Relaxed structures: Zr4N3

In Zr4N3, one Zr atom in 16 (5-fold site) was replaced by Ti, Mo or Hf. All runs used one cell of 28 atoms, in which the atoms and the lattice relaxed.

Ti substituting for Zr (5-fold site) in Zr4N3 (P-1), 1 in 16, relaxed in r2SCAN:
28
Lattice="-4.3291 -1.6194 -5.512 -5.3603 4.8646 -0.0077 1.0282 6.485 -5.506" pbc="T T T"
N -3.3 4.87 -11.011
Zr -4.777 6.5 -10.369
N -6.174 8.157 -9.674
Zr -2.248 4.87 -9
Zr -7.625 6.492 -8.994
Zr -5.343 8.121 -7.554
Zr -5.367 4.862 -7.534
N -1.402 4.864 -6.875
N -6.762 6.493 -6.876
N -6.744 3.25 -6.832
Zr -2.867 3.244 -6.163
Zr -8.208 4.868 -6.169
Zr -2.852 6.482 -6.166
N -4.368 1.667 -5.49
N -4.368 4.819 -5.488
N -4.33 8.104 -5.508
Ti -5.855 3.246 -4.941
Zr -5.812 6.471 -4.864
Zr -0.452 4.862 -4.85
N -1.908 3.239 -4.153
N -7.214 4.825 -4.171
N -1.9 6.48 -4.144
Zr -3.314 1.63 -3.485
Zr -3.328 4.849 -3.472
Zr -1.038 3.243 -2.023
Zr -6.374 4.854 -2.05
N -2.427 1.613 -1.36
Zr -3.872 3.248 -0.651

Ti substituting for Zr (5-fold site) in Zr4N3 (P-1), 1 in 16, relaxed in PBEsol:
28
Lattice="-4.2925 -1.6072 -5.4841 -5.3083 4.8281 -0.0129 1.0135 6.4372 -5.4738" pbc="T T T"
Zr -4.743 6.45 -10.325
N -6.125 8.095 -9.617
Zr -7.556 6.447 -8.951
Zr -2.234 4.833 -8.949
Zr -5.321 4.826 -7.496
Zr -5.3 8.06 -7.516
N -6.7 6.446 -6.852
N -6.687 3.226 -6.81
N -1.394 4.828 -6.846
Zr -2.841 3.221 -6.118
Zr -8.132 4.834 -6.13
Zr -2.829 6.431 -6.12
N -4.29 -1.604 -5.48
N -4.332 1.655 -5.463
N -4.332 4.783 -5.46
N -4.292 8.045 -5.483
Ti -5.803 3.221 -4.926
Zr -5.762 6.424 -4.851
Zr -0.455 4.826 -4.835
N -1.892 3.216 -4.119
N -7.15 4.79 -4.146
N -1.887 6.432 -4.112
Zr -3.282 1.614 -3.469
Zr -3.296 4.814 -3.455
Zr -1.029 3.22 -2.013
Zr -6.317 4.818 -2.045
N -2.406 1.6 -1.365
Zr -3.831 3.224 -0.64

Mo substituting for Zr (5-fold site) in Zr4N3 (P-1), 1 in 16, relaxed in r2SCAN:
28
Lattice="-4.3284 -1.6202 -5.5122 -5.3539 4.8736 -0.014 1.0218 6.4983 -5.5044" pbc="T T T"
Zr -4.771 6.516 -10.371
N -6.241 8.113 -9.657
Zr -2.212 4.886 -9.013
Zr -7.62 6.485 -8.996
Zr -5.324 8.147 -7.57
Zr -5.37 4.861 -7.531
N -6.766 3.262 -6.881
N -1.404 4.87 -6.876
N -6.764 6.506 -6.879
Zr -2.876 3.25 -6.16
Zr -8.185 4.863 -6.18
Zr -2.847 6.511 -6.175
N -4.321 -1.615 -5.501
N -4.329 1.619 -5.518
N -4.345 4.869 -5.527
N -4.329 8.132 -5.498
Zr -0.457 4.876 -4.853
Zr -5.807 6.489 -4.873
Mo -5.814 3.236 -4.819
N -7.27 4.9 -4.164
N -1.912 3.248 -4.148
N -1.896 6.49 -4.145
Zr -3.346 1.668 -3.479
Zr -3.366 4.848 -3.508
Zr -6.355 4.848 -2.075
Zr -1.054 3.271 -2.014
N -2.408 1.622 -1.36
Zr -3.855 3.257 -0.651

Mo substituting for Zr (5-fold site) in Zr4N3 (P-1), 1 in 16, relaxed in PBEsol:
28
Lattice="-4.2881 -1.6092 -5.4885 -5.2982 4.8364 -0.0172 1.0067 6.4477 -5.4744" pbc="T T T"
Zr -4.734 6.457 -10.329
N -6.163 8.066 -9.605
Zr -2.211 4.844 -8.959
Zr -7.543 6.446 -8.955
Zr -5.32 4.822 -7.496
Zr -5.279 8.08 -7.531
N -6.711 3.235 -6.87
N -1.392 4.833 -6.852
N -6.69 6.456 -6.859
Zr -2.839 3.225 -6.12
Zr -8.108 4.835 -6.138
Zr -2.823 6.45 -6.13
N -4.304 1.625 -5.479
N -9.577 3.232 -5.5
N -4.313 4.815 -5.488
N -4.284 8.067 -5.477
Mo -5.784 3.217 -4.868
Zr -5.751 6.442 -4.858
Zr -0.458 4.837 -4.84
N -1.895 3.223 -4.118
N -7.182 4.846 -4.139
N -1.888 6.437 -4.112
Zr -3.3 1.641 -3.466
Zr -3.322 4.812 -3.482
Zr -6.299 4.819 -2.061
Zr -1.038 3.242 -2.005
N -2.39 1.607 -1.365
Zr -3.813 3.231 -0.634

Hf substituting for Zr (5-fold site) in Zr4N3 (P-1), 1 in 16, relaxed in r2SCAN:
28
Lattice="-4.3425 -1.6272 -5.5119 -5.3875 4.8857 0.0013 1.0425 6.513 -5.5137" pbc="T T T"
Zr -4.788 6.51 -10.372
N -6.218 8.165 -9.676
Zr -2.27 4.887 -8.998
Zr -7.649 6.522 -8.997
Zr -5.382 4.891 -7.544
Zr -5.378 8.145 -7.542
N -1.404 4.887 -6.875
N -6.789 6.518 -6.872
N -6.771 3.261 -6.841
Zr -2.854 3.258 -6.173
Zr -8.249 4.892 -6.171
Zr -2.859 6.51 -6.168
N -4.343 -1.626 -5.511
N -4.364 1.654 -5.504
N -4.362 4.863 -5.499
N -4.345 8.139 -5.514
Hf -5.832 3.257 -4.867
Zr -0.443 4.884 -4.854
Zr -5.833 6.517 -4.856
N -1.901 3.255 -4.155
N -7.261 4.864 -4.162
N -1.902 6.513 -4.152
Zr -3.307 1.624 -3.484
Zr -3.309 4.882 -3.475
Zr -1.038 3.251 -2.034
Zr -6.42 4.883 -2.027
N -2.448 1.624 -1.36
Zr -3.904 3.258 -0.658

Hf substituting for Zr (5-fold site) in Zr4N3 (P-1), 1 in 16, relaxed in PBEsol:
28
Lattice="-4.3069 -1.6147 -5.4858 -5.3352 4.8488 -0.0053 1.027 6.4652 -5.4828" pbc="T T T"
Zr -4.756 6.463 -10.332
N -6.174 8.101 -9.619
Zr -2.255 4.852 -8.951
Zr -7.583 6.473 -8.956
Zr -5.338 4.854 -7.508
Zr -5.334 8.085 -7.508
N -6.73 6.47 -6.853
N -6.716 3.237 -6.826
N -1.396 4.85 -6.849
Zr -2.83 3.235 -6.129
Zr -8.172 4.856 -6.133
Zr -2.835 6.463 -6.125
N -4.324 1.637 -5.481
N -4.322 4.832 -5.476
N -4.308 8.08 -5.489
Hf -5.782 3.233 -4.854
Zr -0.448 4.848 -4.841
Zr -5.785 6.467 -4.848
N -1.887 3.232 -4.124
N -7.202 4.832 -4.136
N -1.888 6.464 -4.122
Zr -3.278 1.613 -3.469
Zr -3.28 4.847 -3.461
Zr -1.031 3.229 -2.023
Zr -6.362 4.846 -2.025
N -2.425 1.613 -1.366
Zr -3.862 3.233 -0.646
N -0.001 0 0
